Ta2Ti2Cu3 (P3m1)

This crystal was built from Ta4Cu3 (P6/mmm) by replacing 50% of the Ta by Ti in an ordered pattern.

The geometry is from r2SCAN (our DFT code, 500 eV cutoff) under symmetry constraints. Values from the hybrid HSE06 (our DFT code), PBEsol (our DFT code) and the machine-learned potential PET-OMAD-S follow a separate relaxation.

Computing times, on virtual CPUs of a shared AMD EPYC server
Method | k-points | One run
r2SCAN (our DFT code) | 9×9×8 | 86 s on 1 CPU
PBEsol (our DFT code) | 9×9×8 | 59 s on 1 CPU
mBEEF (VASP) | 9×9×8 | not given
r2SCAN+SOC (our DFT code) | 9×9×8 | 1.7 min on 2 CPUs
HSEsol (our DFT code) | 7×7×7 | 53 s on 6 CPUs
HSE06 (our DFT code) | 7×7×7 | 51 s on 6 CPUs
PET-OMAD-S | n/a | under 1 s on 1 CPU
One run is the wall time to compute the 7-atom cell from scratch, at fixed geometry with those k-points, plus any analysis of its bands, orbitals and charges, which differs between methods.

HSE06 tends to make a metal's bands too wide and its moments too large, so a GGA is often nearer to measurement. The density of states is a broadened average over interpolated bands, and can be 20% or more from the value at the Fermi level itself.

{"space_group": "P3m1 (No. 156)", "abc_angstrom": [4.889, 4.889, 4.97], "angles": [90, 90, 120], "sites": [["Cu", "3d", 0.0008, 0.5004, 0.4988], ["Ta", "1b", 0.3333, 0.6667, 0.9987], ["Ti", "1c", 0.6667, 0.3333, 0.0029], ["Ti", "1a", 0, 0, 0.2415], ["Ta", "1a", 0, 0, 0.7604]]}

Property | r2SCAN | HSE06 | PBEsol | PET-OMAD-S
Formation energy (eV/atom) | −0.025 | 0.057 | −0.037 | −0.055
Volume per atom (Å³) | 14.70 | 14.92 | 14.40 | 14.37
Bulk modulus (GPa) | 168 | 159 | 173 | 154
Density of states within 0.4 eV of E_F (states/eV per atom) | 1.00 | 0.82 | 1.03 | n/a
Shear modulus (GPa) | 70 | 54 | 73 | 71
Debye temperature from elasticity (K) | 353 | 312 | 359 | 351

It has no band gap in r2SCAN, and the states at the Fermi level are mainly Ti d and Ta d. It has none in HSEsol or HSE06 either. The force field EAM disagrees on the shear modulus, giving 29 GPa.

At 0 K, PBEsol finds no imaginary vibration at the zone centre.